Relaxed structures: Au5Zn2Al2

Films of Au5Zn2Al2 with (010) faces were cut to different thicknesses. Each has the bulk's composition, and bare surfaces. Indices refer to the conventional cell of the ordered crystal (C2/m). The in-plane lattice was held at the bulk's, and all atoms relaxed.

The (010) surface of Au5Zn2Al2 (C2/m), 4.4 Å film, relaxed in r2SCAN:
18
Lattice="12.8201 0.0392 0 -0.7661 5.3443 0 0 0 15.1827" pbc="T T F"
Au 3.696 0.59 6.435
Zn 1.026 0.972 6.413
Zn 11.028 4.411 6.413
Au 8.357 4.793 6.435
Au 11.3 1.804 6.496
Au 6.027 2.692 6.471
Au 0.754 3.58 6.496
Al 8.634 2.154 6.614
Al 3.42 3.229 6.614
Al 10.213 0.577 8.569
Al 1.841 4.807 8.569
Au 0 0 8.711
Au 7.548 0.927 8.686
Au 2.331 2.101 8.747
Au 9.723 3.282 8.747
Au 4.506 4.456 8.686
Zn 5.001 1.72 8.77
Zn 7.053 3.664 8.77

The (010) surface of Au5Zn2Al2 (C2/m), 4.4 Å film, relaxed in PBEsol:
18
Lattice="12.7202 -0.001 0 -0.7769 5.322 0 0 0 15.1827" pbc="T T F"
Zn 1.048 0.967 6.395
Zn 10.896 4.354 6.395
Au 3.712 0.584 6.473
Au 11.224 1.75 6.533
Au 5.972 2.661 6.515
Au 0.719 3.571 6.533
Au 8.231 4.737 6.473
Al 8.569 2.106 6.581
Al 3.375 3.215 6.581
Al 10.123 0.553 8.602
Au 7.468 0.91 8.649
Au 4.475 4.411 8.649
Al 1.82 4.768 8.602
Au 0 0 8.668
Au 2.26 2.076 8.709
Au 9.684 3.245 8.709
Zn 4.924 1.693 8.787
Zn 7.019 3.628 8.787

The (010) surface of Au5Zn2Al2 (C2/m), 6.5 Å film, relaxed in r2SCAN:
27
Lattice="12.8201 0.0392 0 -0.7661 5.3443 0 0 0 17.3654" pbc="T T F"
Zn 0.983 0.919 6.253
Zn 11.071 4.465 6.253
Au 11.304 1.828 6.387
Au 0.75 3.555 6.387
Au 3.556 0.383 6.553
Al 8.658 2.302 6.588
Al 3.396 3.082 6.588
Au 8.498 5.001 6.553
Au 6.027 2.692 6.674
Au 0 0 8.683
Al 10.306 0.789 8.683
Au 7.524 1.052 8.683
Zn 4.812 1.525 8.683
Au 2.035 2.018 8.683
Au 10.019 3.365 8.683
Zn 7.242 3.858 8.683
Au 4.53 4.332 8.683
Al 1.748 4.594 8.683
Au 6.027 2.692 10.692
Au 3.556 0.383 10.812
Al 8.658 2.302 10.777
Al 3.396 3.082 10.777
Au 8.498 5.001 10.812
Au 11.304 1.828 10.979
Au 0.75 3.555 10.979
Zn 0.983 0.919 11.113
Zn 11.071 4.465 11.113

The (010) surface of Au5Zn2Al2 (C2/m), 6.5 Å film, relaxed in PBEsol:
27
Lattice="12.7202 -0.001 0 -0.7769 5.322 0 0 0 17.3654" pbc="T T F"
Zn 0.998 0.921 6.293
Zn 10.946 4.4 6.293
Au 11.218 1.767 6.443
Au 0.725 3.554 6.443
Au 3.575 0.396 6.555
Al 8.574 2.238 6.554
Al 3.369 3.083 6.554
Au 8.368 4.925 6.555
Au 5.972 2.661 6.668
Au 0 0 8.683
Al 10.207 0.705 8.683
Au 7.462 1.03 8.683
Zn 4.775 1.517 8.683
Au 2.028 2.028 8.683
Au 9.916 3.293 8.683
Zn 7.168 3.804 8.683
Au 4.482 4.291 8.683
Al 1.736 4.616 8.683
Au 5.972 2.661 10.697
Au 3.575 0.396 10.81
Al 8.574 2.238 10.811
Al 3.369 3.083 10.811
Au 8.368 4.925 10.81
Au 11.218 1.767 10.922
Au 0.725 3.554 10.922
Zn 0.998 0.921 11.073
Zn 10.946 4.4 11.073

The (010) surface of Au5Zn2Al2 (C2/m), 8.7 Å film, relaxed in r2SCAN:
36
Lattice="12.8201 0.0392 0 -0.7661 5.3443 0 0 0 19.548" pbc="T T F"
Zn 0.961 0.941 6.433
Zn 11.093 4.442 6.433
Au 3.545 0.433 6.52
Au 11.284 1.811 6.476
Al 8.669 2.272 6.521
Au 6.027 2.692 6.467
Al 3.385 3.112 6.521
Au 0.77 3.572 6.476
Au 8.509 4.951 6.52
Zn 4.886 1.629 8.52
Zn 7.168 3.755 8.52
Au 7.521 1.004 8.603
Au 4.533 4.38 8.603
Al 10.264 0.65 8.705
Al 1.79 4.733 8.705
Au 2.108 2.119 8.781
Au 9.946 3.264 8.781
Au 0 0 8.856
Au 6.027 2.692 10.692
Au 3.919 0.573 10.767
Al 8.583 2.081 10.843
Al 3.471 3.303 10.843
Au 8.135 4.811 10.767
Au 11.326 1.727 10.945
Au 0.728 3.656 10.945
Zn 1.141 1.063 11.028
Zn 10.913 4.32 11.028
Al 10.178 0.459 13.028
Au 2.482 2.259 13.028
Au 9.571 3.125 13.028
Al 1.876 4.924 13.028
Au 0 0 13.081
Au 7.563 0.92 13.072
Zn 5.066 1.75 13.115
Zn 6.988 3.633 13.115
Au 4.491 4.464 13.072

The (010) surface of Au5Zn2Al2 (C2/m), 8.7 Å film, relaxed in PBEsol:
36
Lattice="12.7202 -0.001 0 -0.7769 5.322 0 0 0 19.548" pbc="T T F"
Zn 0.969 0.937 6.435
Zn 10.975 4.384 6.435
Au 3.551 0.434 6.531
Au 11.198 1.752 6.519
Al 8.585 2.217 6.507
Au 5.972 2.661 6.494
Al 3.358 3.104 6.507
Au 0.745 3.569 6.519
Au 8.393 4.887 6.531
Zn 4.833 1.613 8.548
Zn 7.111 3.708 8.548
Au 7.456 0.976 8.62
Au 4.488 4.345 8.62
Al 10.172 0.594 8.713
Al 1.771 4.727 8.713
Au 0 0 8.843
Au 2.077 2.109 8.761
Au 9.866 3.212 8.761
Au 5.972 2.661 10.705
Au 3.895 0.552 10.787
Al 8.519 2.065 10.835
Al 3.424 3.256 10.835
Au 8.048 4.769 10.787
Au 11.236 1.683 10.928
Au 0.707 3.638 10.928
Zn 1.139 1.047 11
Zn 10.804 4.274 11
Al 10.106 0.443 13.041
Au 7.494 0.907 13.029
Au 2.421 2.226 13.017
Au 9.522 3.095 13.017
Au 4.45 4.414 13.029
Al 1.837 4.878 13.041
Au 0 0 13.054
Zn 5.003 1.724 13.113
Zn 6.94 3.597 13.113
